Relaxed structures: CdS

A uniaxial stress strained CdS along [1-100]. Positive strain is tensile. The atoms and the rest of the lattice relaxed, so that the only stress is the imposed one.

CdS (P63mc), relaxed in mBEEF (VASP):
{"group": "P6_3mc", "cell": {"a": 4.182, "c": 6.821}, "sites": [["Cd", "2b", "1/3", "2/3", 0.9998], ["S", "2b", "1/3", "2/3", 0.3752]]}

CdS (P63mc), -0.5% uniaxial strain along [1-100], relaxed in HSE06 (VASP):
{"group": "Cmc2_1", "cell": {"a": 4.182, "b": 7.192, "c": 6.789}, "sites": [["Cd", "4a", 0, 0.3333, 0.0007], ["S", "4a", 0, 0.3323, 0.6243]]}

CdS (P63mc), -0.5% uniaxial strain along [1-100], relaxed in PBEsol (VASP):
{"group": "Cmc2_1", "cell": {"a": 4.14, "b": 7.117, "c": 6.729}, "sites": [["Cd", "4a", 0, 0.3333, 0.0004], ["S", "4a", 0, 0.3322, 0.6246]]}

CdS (P63mc), -0.5% uniaxial strain along [1-100], relaxed in mBEEF (VASP):
{"group": "Cmc2_1", "cell": {"a": 4.193, "b": 7.208, "c": 6.827}, "sites": [["Cd", "4a", 0, 0.3345, 0], ["S", "4a", 0, 0.3313, 0.625]]}

CdS (P63mc), +0.5% uniaxial strain along [1-100], relaxed in HSE06 (VASP):
{"group": "Cmc2_1", "cell": {"a": 4.163, "b": 7.264, "c": 6.771}, "sites": [["Cd", "4a", 0, 0.3334, 0.5013], ["S", "4a", 0, 0.3344, 0.1237]]}

CdS (P63mc), +0.5% uniaxial strain along [1-100], relaxed in PBEsol (VASP):
{"group": "Cmc2_1", "cell": {"a": 4.12, "b": 7.189, "c": 6.713}, "sites": [["Cd", "4a", 0, 0.3334, 0.501], ["S", "4a", 0, 0.3344, 0.124]]}

CdS (P63mc), +0.5% uniaxial strain along [1-100], relaxed in mBEEF (VASP):
{"group": "Cmc2_1", "cell": {"a": 4.172, "b": 7.28, "c": 6.814}, "sites": [["Cd", "4a", 0, 0.3327, 0.5005], ["S", "4a", 0, 0.3349, 0.1245]]}

CdS (P63mc), +1% uniaxial strain along [1-100], relaxed in HSE06 (VASP):
{"group": "Cmc2_1", "cell": {"a": 4.154, "b": 7.3, "c": 6.763}, "sites": [["Cd", "4a", 0, 0.3334, 0.5016], ["S", "4a", 0, 0.3353, 0.1234]]}

CdS (P63mc), +1% uniaxial strain along [1-100], relaxed in PBEsol (VASP):
{"group": "Cmc2_1", "cell": {"a": 4.11, "b": 7.224, "c": 6.704}, "sites": [["Cd", "4a", 0, 0.3334, 0.5013], ["S", "4a", 0, 0.3355, 0.1237]]}

CdS (P63mc), +1% uniaxial strain along [1-100], relaxed in mBEEF (VASP):
{"group": "Cmc2_1", "cell": {"a": 4.163, "b": 7.316, "c": 6.806}, "sites": [["Cd", "4a", 0, 0.3327, 0.5007], ["S", "4a", 0, 0.3359, 0.1243]]}

CdS (P63mc), +1% uniaxial strain along [1-100], other dimensions held, relaxed in HSE06 (VASP):
{"group": "Cmc2_1", "cell": {"a": 4.173, "b": 7.3, "c": 6.78}, "sites": [["Cd", "4a", 0, 0.3334, 0.5015], ["S", "4a", 0, 0.3347, 0.1235]]}

CdS (P63mc), +1% uniaxial strain along [1-100], other dimensions held, relaxed in PBEsol (VASP):
{"group": "Cmc2_1", "cell": {"a": 4.13, "b": 7.224, "c": 6.721}, "sites": [["Cd", "4a", 0, 0.3337, 0.5013], ["S", "4a", 0, 0.3346, 0.1237]]}

CdS (P63mc), +1% uniaxial strain along [1-100], other dimensions held, relaxed in r2SCAN (VASP):
{"group": "Cmc2_1", "cell": {"a": 4.168, "b": 7.291, "c": 6.773}, "sites": [["Cd", "4a", 0, 0.3332, 0.5015], ["S", "4a", 0, 0.3348, 0.1235]]}

CdS (P63mc), +1% uniaxial strain along [1-100], other dimensions held, relaxed in mBEEF (VASP):
{"group": "Cmc2_1", "cell": {"a": 4.182, "b": 7.316, "c": 6.821}, "sites": [["Cd", "4a", 0, 0.3329, 0.5008], ["S", "4a", 0, 0.335, 0.1242]]}
